Relaxed structures: GeCr2VSe6

In GeCr2VSe6, one Cr atom in 8 (site 2 of 2) was replaced by Ti or Pb. All runs used one cell of 40 atoms, in which the atoms and the lattice relaxed.

Ti substituting for Cr (site 2 of 2) in GeCr2VSe6 (R3), 1 in 8, spin-polarized, relaxed in r2SCAN:
{"group": "R3", "cell": {"a": 12.963, "c": 17.223}, "sites": [["Cr", "3a", 0, 0, 0.0003], ["Cr", "9b", 0.0002, 0.4996, 0.5031], ["Cr", "9b", 0.1674, 0.8323, 0.3327], ["Ge", "3a", 0, 0, 0.8053], ["Ge", "9b", 0.0049, 0.5022, 0.8073], ["Se", "9b", 0.0019, 0.6584, 0.9078], ["Se", "9b", 0.0022, 0.1574, 0.908], ["Se", "9b", 0.0089, 0.178, 0.2427], ["Se", "9b", 0.0089, 0.3532, 0.4063], ["Se", "9b", 0.009, 0.8479, 0.4064], ["Se", "9b", 0.0124, 0.8258, 0.739], ["Se", "9b", 0.1705, 0.4927, 0.2408], ["Se", "9b", 0.1768, 0.6876, 0.7399], ["Ti", "3a", 0, 0, 0.4942], ["V", "3a", 0, 0, 0.314], ["V", "9b", 0.1664, 0.3345, 0.6433]]}

Ti substituting for Cr (site 2 of 2) in GeCr2VSe6 (R3), 1 in 8, spin-polarized, relaxed in PBEsol:
{"group": "R3", "cell": {"a": 12.814, "c": 16.875}, "sites": [["Cr", "3a", 0, 0, 0.9998], ["Cr", "9b", 0.0002, 0.5005, 0.5028], ["Cr", "9b", 0.1675, 0.3357, 0.3314], ["Ge", "3a", 0, 0, 0.8045], ["Ge", "9b", 0.0036, 0.5016, 0.8055], ["Se", "9b", 0.0012, 0.6603, 0.9086], ["Se", "9b", 0.0031, 0.1595, 0.9086], ["Se", "9b", 0.0059, 0.1749, 0.2436], ["Se", "9b", 0.0094, 0.3205, 0.7402], ["Se", "9b", 0.011, 0.8221, 0.7385], ["Se", "9b", 0.0133, 0.85, 0.4051], ["Se", "9b", 0.169, 0.4947, 0.2419], ["Se", "9b", 0.1756, 0.1527, 0.0733], ["Ti", "3a", 0, 0, 0.4943], ["V", "3a", 0, 0, 0.3151], ["V", "9b", 0.1668, 0.3353, 0.6445]]}

Pb substituting for Cr (site 2 of 2) in GeCr2VSe6 (R3), 1 in 8, spin-polarized, relaxed in r2SCAN:
{"group": "R3", "cell": {"a": 13.016, "c": 17.563}, "sites": [["Cr", "3a", 0, 0, 0.9992], ["Cr", "9b", 0.0052, 0.5032, 0.0005], ["Cr", "9b", 0.1651, 0.8315, 0.8377], ["Ge", "3a", 0, 0, 0.8076], ["Ge", "9b", 0.0066, 0.5035, 0.8014], ["Pb", "3a", 0, 0, 0.5157], ["Se", "9b", 0.0031, 0.1558, 0.9081], ["Se", "9b", 0.0075, 0.3533, 0.4086], ["Se", "9b", 0.0094, 0.1754, 0.2401], ["Se", "9b", 0.0112, 0.8219, 0.7395], ["Se", "9b", 0.0134, 0.6792, 0.2403], ["Se", "9b", 0.1437, 0.4664, 0.2473], ["Se", "9b", 0.1565, 0.1555, 0.3971], ["Se", "9b", 0.1764, 0.1554, 0.0739], ["V", "3a", 0, 0, 0.3058], ["V", "9b", 0.167, 0.8308, 0.6447]]}

Pb substituting for Cr (site 2 of 2) in GeCr2VSe6 (R3), 1 in 8, spin-polarized, relaxed in PBEsol:
{"group": "R3", "cell": {"a": 12.861, "c": 17.255}, "sites": [["Cr", "3a", 0, 0, 0.998], ["Cr", "9b", 0.0007, 0.5021, 0.5034], ["Cr", "9b", 0.0064, 0.5029, 0.0006], ["Ge", "3a", 0, 0, 0.8031], ["Ge", "9b", 0.0047, 0.5021, 0.8006], ["Pb", "3a", 0, 0, 0.5214], ["Se", "9b", 0.0002, 0.657, 0.9089], ["Se", "9b", 0.0035, 0.1578, 0.9086], ["Se", "9b", 0.0044, 0.8485, 0.3975], ["Se", "9b", 0.0057, 0.1725, 0.2411], ["Se", "9b", 0.01, 0.8185, 0.738], ["Se", "9b", 0.0112, 0.3569, 0.4077], ["Se", "9b", 0.1386, 0.463, 0.2473], ["Se", "9b", 0.1743, 0.1507, 0.0742], ["V", "3a", 0, 0, 0.306], ["V", "9b", 0.1687, 0.8281, 0.6447]]}
